Monoclinic CrAs2P2 from first principles

The starting structure is that of RuP4 (P21/c), with Ru replaced by Cr, and the P on one of its sites replaced by As.

Method
VASP relaxed the atoms and the lattice in PBE, with PBE PAW potentials (P, Cr_pv, As), a 520 eV cutoff, Gaussian smearing of 0.1 eV and 6×5×4 k-points along the computed cell's own vectors. The spins are collinear and spin–orbit coupling is left out, so no moment has an orbital part. An atom's moment is the part within a sphere round it, so the atoms' moments needn't add up to the cell's. In a test, such moments on V to Ni lay typically 0.2 to 0.4 μB from measured ordered moments. In a test, a search of spin orders like the one below ended with antiparallel spins for three in four known antiferromagnets, and with parallel ones for seven in eight ferromagnets.

Computing times, on virtual CPUs of a shared Intel Xeon server
Method | k-points | Work | Runs | Total CPU time
PBE (VASP) | 6×5×4 | 1 cell of 10 atoms, relaxed | 7 | 1.8 h
A total includes any relaxation, mostly from another method's geometry, and further runs for band edges, spin states, other properties or references, whose cells and meshes can differ.

The PBE formation energy is against the pure elements, each relaxed by the same method, and has no fitted corrections. In a test on known compounds, such values lay typically 0.05 eV per atom from measured enthalpies, and over 0.18 in one case of ten. It doesn't show whether the crystal is stable against other compounds.

Results
Net spin moment of the 10-atom cell: PBE gives 4.02 μB
Formation energy: PBE gives −0.089 eV/atom
Volume: PBE gives 17.65 Å³ per atom

In PBE the state given has parallel spins, and no gap or one of under 0.1 eV. Its spins started with sizes of 3 μB on Cr. The crystal was first relaxed from a start with parallel spins, and two other patterns of signs were then tried at that geometry. The first state is the one given. The nearest other had antiparallel spins that cancel, and lay 30 meV per atom of Cr above it. An order that wasn't tried may lie lower. The relaxation kept the symmetry of the atoms and their starting spins. Any distortions of under 0.02 Å were then averaged out.

Structure
The crystal is monoclinic, P21/c (No. 14), with a = 4.910 Å, b = 4.958 Å, c = 7.337 Å, β = 98.8°. These and the sites are of the conventional cell, and the computed one has 10 atoms.

Element | Site | Position | Spin moment in PBE (μB)
P | 4e | 0.1957, 0.3010, 0.2459 | −0.05
Cr | 2a | 0, 0, 0 | 2.06
As | 4e | 0.3727, 0.6588, 0.0918 | −0.02